Relaxed structures: MoSeTe

Biaxial strain was applied to a sheet of MoSeTe in its plane. Positive strain is tensile. Only the atoms relaxed in the strained cells.

A sheet of MoSeTe, relaxed in r2SCAN (VASP):
6
Lattice="5.9455 0 0 0 3.4392 0 0 0 16.691" pbc="T T F"
Te 5.062 1.72 6.531
Se 2.072 0 6.708
Mo 4.003 0 8.345
Mo 1.148 1.72 8.345
Se 2.072 0 9.983
Te 5.062 1.72 10.16

A sheet of MoSeTe, relaxed in PBE (CP2K):
6
Lattice="5.9756 0 0 0 3.462 0 0 0 16.691" pbc="T T F"
Te 5.086 1.731 6.507
Se 2.084 0 6.693
Mo 4.02 0 8.345
Mo 1.158 1.731 8.345
Se 2.084 0 9.998
Te 5.086 1.731 10.184

A sheet of MoSeTe, +1.2% biaxial strain in its plane, relaxed in r2SCAN (VASP):
6
Lattice="6.0169 0 0 0 3.4804 0 0 0 16.691" pbc="T T F"
Te 5.123 1.74 6.549
Se 2.097 0 6.718
Mo 4.046 0 8.345
Mo 1.168 1.74 8.345
Se 2.097 0 9.973
Te 5.123 1.74 10.142

A sheet of MoSeTe, +1.2% biaxial strain in its plane, relaxed in PBEsol (GPAW):
6
Lattice="5.9004 0 0 0 3.4169 0 0 0 16.691" pbc="T T F"
Te 5.024 1.708 6.54
Se 2.056 0 6.709
Mo 3.973 0 8.345
Mo 1.14 1.708 8.345
Se 2.056 0 9.982
Te 5.024 1.708 10.151

A sheet of MoSeTe, +1.2% biaxial strain in its plane, relaxed in PBE (CP2K):
6
Lattice="6.0477 0 0 0 3.5036 0 0 0 16.691" pbc="T T F"
Te 5.148 1.752 6.525
Se 2.109 0 6.704
Mo 4.063 0 8.345
Mo 1.178 1.752 8.345
Se 2.109 0 9.987
Te 5.148 1.752 10.166

A sheet of MoSeTe, +2.4% biaxial strain in its plane, relaxed in r2SCAN (VASP):
6
Lattice="6.0882 0 0 0 3.5217 0 0 0 16.691" pbc="T T F"
Te 5.184 1.761 6.566
Se 2.122 0 6.728
Mo 4.088 0 8.345
Mo 1.187 1.761 8.345
Se 2.122 0 9.963
Te 5.184 1.761 10.125

A sheet of MoSeTe, +2.4% biaxial strain in its plane, relaxed in PBEsol (GPAW):
6
Lattice="5.9704 0 0 0 3.4574 0 0 0 16.691" pbc="T T F"
Te 5.084 1.729 6.558
Se 2.08 0 6.72
Mo 4.015 0 8.345
Mo 1.158 1.729 8.345
Se 2.08 0 9.971
Te 5.084 1.729 10.133

A sheet of MoSeTe, +2.4% biaxial strain in its plane, relaxed in PBE (CP2K):
6
Lattice="6.1194 0 0 0 3.5451 0 0 0 16.691" pbc="T T F"
Te 5.209 1.773 6.543
Se 2.134 0 6.714
Mo 4.106 0 8.345
Mo 1.197 1.773 8.345
Se 2.134 0 9.977
Te 5.209 1.773 10.148

A sheet of MoSeTe, +3.6% biaxial strain in its plane, relaxed in r2SCAN (VASP):
6
Lattice="6.1596 0 0 0 3.563 0 0 0 16.691" pbc="T T F"
Te 5.245 1.781 6.582
Se 2.147 0 6.738
Mo 4.131 0 8.345
Mo 1.206 1.781 8.345
Se 2.147 0 9.953
Te 5.245 1.781 10.109

A sheet of MoSeTe, +3.6% biaxial strain in its plane, relaxed in PBEsol (GPAW):
6
Lattice="6.0403 0 0 0 3.4979 0 0 0 16.691" pbc="T T F"
Te 5.144 1.749 6.575
Se 2.104 0 6.731
Mo 4.057 0 8.345
Mo 1.177 1.749 8.345
Se 2.104 0 9.96
Te 5.144 1.749 10.116

A sheet of MoSeTe, +3.6% biaxial strain in its plane, relaxed in PBE (CP2K):
6
Lattice="6.1911 0 0 0 3.5866 0 0 0 16.691" pbc="T T F"
Te 5.27 1.793 6.559
Se 2.159 0 6.725
Mo 4.149 0 8.345
Mo 1.216 1.793 8.345
Se 2.159 0 9.966
Te 5.27 1.793 10.132
